Relaxed structures: Sc3In2AlN6

In Sc3In2AlN6, one N atom in 18 (site 3 of 3) was replaced by C, O or P. All runs used one cell of 36 atoms, in which the atoms and the lattice relaxed.

C substituting for N (site 3 of 3) in Sc3In2AlN6 (P-3m1), 1 in 18, relaxed in r2SCAN (VASP):
{"group": "P31m", "cell": {"a": 5.555, "c": 15.394}, "sites": [["Al", "3c", 0, 0.3437, 0.9984], ["C", "1a", 0, 0, 0.9304], ["In", "1a", 0, 0, 0.6716], ["In", "2b", "1/3", "2/3", 0.6715], ["In", "3c", 0, 0.6672, 0.3283], ["N", "1a", 0, 0, 0.4182], ["N", "2b", "1/3", "2/3", 0.4179], ["N", "2b", "1/3", "2/3", 0.9279], ["N", "3c", 0, 0.3322, 0.2391], ["N", "3c", 0, 0.3329, 0.7604], ["N", "3c", 0, 0.6611, 0.0741], ["N", "3c", 0, 0.6666, 0.5817], ["Sc", "1a", 0, 0, 0.154], ["Sc", "2b", "1/3", "2/3", 0.1578], ["Sc", "3c", 0, 0.3334, 0.4998], ["Sc", "3c", 0, 0.6664, 0.8433]]}

C substituting for N (site 3 of 3) in Sc3In2AlN6 (P-3m1), 1 in 18, relaxed in PBEsol (VASP):
{"group": "P31m", "cell": {"a": 5.534, "c": 15.285}, "sites": [["Al", "3c", 0, 0.3424, 0.9985], ["C", "1a", 0, 0, 0.9298], ["In", "1a", 0, 0, 0.6716], ["In", "2b", "1/3", "2/3", 0.6715], ["In", "3c", 0, 0.6671, 0.3283], ["N", "1a", 0, 0, 0.4188], ["N", "2b", "1/3", "2/3", 0.4185], ["N", "2b", "1/3", "2/3", 0.9273], ["N", "3c", 0, 0.3322, 0.2386], ["N", "3c", 0, 0.3329, 0.761], ["N", "3c", 0, 0.6617, 0.0746], ["N", "3c", 0, 0.6666, 0.5812], ["Sc", "1a", 0, 0, 0.1542], ["Sc", "2b", "1/3", "2/3", 0.1578], ["Sc", "3c", 0, 0.3333, 0.4999], ["Sc", "3c", 0, 0.6665, 0.8433]]}

O substituting for N (site 3 of 3) in Sc3In2AlN6 (P-3m1), 1 in 18, relaxed in r2SCAN (VASP):
{"group": "P31m", "cell": {"a": 5.524, "c": 15.483}, "sites": [["Al", "3c", 0, 0.6467, 0.0033], ["In", "1a", 0, 0, 0.671], ["In", "2b", "1/3", "2/3", 0.6706], ["In", "3c", 0, 0.3327, 0.3289], ["N", "1a", 0, 0, 0.418], ["N", "2b", "1/3", "2/3", 0.4179], ["N", "2b", "1/3", "2/3", 0.9285], ["N", "3c", 0, 0.33, 0.0696], ["N", "3c", 0, 0.3333, 0.5826], ["N", "3c", 0, 0.6668, 0.2389], ["N", "3c", 0, 0.667, 0.7615], ["O", "1a", 0, 0, 0.9237], ["Sc", "1a", 0, 0, 0.1551], ["Sc", "2b", "1/3", "2/3", 0.1599], ["Sc", "3c", 0, 0.3386, 0.8414], ["Sc", "3c", 0, 0.6665, 0.4999]]}

O substituting for N (site 3 of 3) in Sc3In2AlN6 (P-3m1), 1 in 18, relaxed in PBEsol (VASP):
{"group": "P31m", "cell": {"a": 5.502, "c": 15.377}, "sites": [["Al", "3c", 0, 0.6502, 0.9968], ["In", "1a", 0, 0, 0.3291], ["In", "2b", "1/3", "2/3", 0.3295], ["In", "3c", 0, 0.3328, 0.6712], ["N", "1a", 0, 0, 0.5814], ["N", "2b", "1/3", "2/3", 0.0722], ["N", "2b", "1/3", "2/3", 0.5816], ["N", "3c", 0, 0.3299, 0.9298], ["N", "3c", 0, 0.3333, 0.418], ["N", "3c", 0, 0.6668, 0.7615], ["N", "3c", 0, 0.6673, 0.2379], ["O", "1a", 0, 0, 0.0752], ["Sc", "1a", 0, 0, 0.8443], ["Sc", "2b", "1/3", "2/3", 0.8405], ["Sc", "3c", 0, 0.3397, 0.1586], ["Sc", "3c", 0, 0.6666, 0.5003]]}

P substituting for N (site 3 of 3) in Sc3In2AlN6 (P-3m1), 1 in 18, relaxed in r2SCAN (VASP):
{"group": "P31m", "cell": {"a": 5.616, "c": 15.563}, "sites": [["Al", "3c", 0, 0.6097, 0.999], ["In", "1a", 0, 0, 0.3328], ["In", "2b", "1/3", "2/3", 0.335], ["In", "3c", 0, 0.3312, 0.6718], ["N", "1a", 0, 0, 0.5796], ["N", "2b", "1/3", "2/3", 0.0724], ["N", "2b", "1/3", "2/3", 0.5805], ["N", "3c", 0, 0.3329, 0.4189], ["N", "3c", 0, 0.3502, 0.9184], ["N", "3c", 0, 0.6667, 0.2426], ["N", "3c", 0, 0.6704, 0.7565], ["P", "1a", 0, 0, 0.0612], ["Sc", "1a", 0, 0, 0.8499], ["Sc", "2b", "1/3", "2/3", 0.8365], ["Sc", "3c", 0, 0.3442, 0.1657], ["Sc", "3c", 0, 0.6669, 0.503]]}

P substituting for N (site 3 of 3) in Sc3In2AlN6 (P-3m1), 1 in 18, relaxed in PBEsol (VASP):
{"group": "P31m", "cell": {"a": 5.593, "c": 15.454}, "sites": [["Al", "3c", 0, 0.6111, 0.9986], ["In", "1a", 0, 0, 0.3326], ["In", "2b", "1/3", "2/3", 0.335], ["In", "3c", 0, 0.3312, 0.6716], ["N", "1a", 0, 0, 0.5791], ["N", "2b", "1/3", "2/3", 0.0733], ["N", "2b", "1/3", "2/3", 0.58], ["N", "3c", 0, 0.3329, 0.4196], ["N", "3c", 0, 0.3481, 0.918], ["N", "3c", 0, 0.667, 0.2422], ["N", "3c", 0, 0.6704, 0.7571], ["P", "1a", 0, 0, 0.0616], ["Sc", "1a", 0, 0, 0.8499], ["Sc", "2b", "1/3", "2/3", 0.8362], ["Sc", "3c", 0, 0.3449, 0.1659], ["Sc", "3c", 0, 0.6669, 0.5029]]}
